Relaxed structures: NaTiS2

In NaTiS2, every Ti atom was replaced by La or Bi. Each began in the structure of NaTiS2, and the atoms and the lattice relaxed within its symmetry.

NaTiS2 (R-3m), relaxed in PBEsol (VASP):
{"group": "R-3m", "cell": {"a": 3.473, "c": 20.083}, "sites": [["Na", "3b", 0, 0, 0.5], ["S", "6c", 0, 0, 0.2625], ["Ti", "3a", 0, 0, 0]]}

NaTiS2 (R-3m), relaxed in PBE (Quantum ESPRESSO):
{"group": "R-3m", "cell": {"a": 3.535, "c": 20.25}, "sites": [["Na", "3b", 0, 0, 0.5], ["S", "6c", 0, 0, 0.2629], ["Ti", "3a", 0, 0, 0]]}

NaTiS2 (R-3m), relaxed in revTPSS (VASP):
{"group": "R-3m", "cell": {"a": 3.506, "c": 20.151}, "sites": [["Na", "3b", 0, 0, 0.5], ["S", "6c", 0, 0, 0.2621], ["Ti", "3a", 0, 0, 0]]}

NaLaS2 (R-3m), relaxed in PBEsol (VASP):
{"group": "R-3m", "cell": {"a": 4.184, "c": 19.593}, "sites": [["La", "3a", 0, 0, 0], ["Na", "3b", 0, 0, 0.5], ["S", "6c", 0, 0, 0.2549]]}

NaLaS2 (R-3m), relaxed in revTPSS (VASP):
{"group": "R-3m", "cell": {"a": 4.222, "c": 19.816}, "sites": [["La", "3a", 0, 0, 0], ["Na", "3b", 0, 0, 0.5], ["S", "6c", 0, 0, 0.2546]]}

NaBiS2 (R-3m), relaxed in PBEsol (VASP):
{"group": "R-3m", "cell": {"a": 4.013, "c": 20.165}, "sites": [["Bi", "3a", 0, 0, 0], ["Na", "3b", 0, 0, 0.5], ["S", "6c", 0, 0, 0.2537]]}

NaBiS2 (R-3m), relaxed in revTPSS (VASP):
{"group": "R-3m", "cell": {"a": 4.032, "c": 20.379}, "sites": [["Bi", "3a", 0, 0, 0], ["Na", "3b", 0, 0, 0.5], ["S", "6c", 0, 0, 0.2538]]}
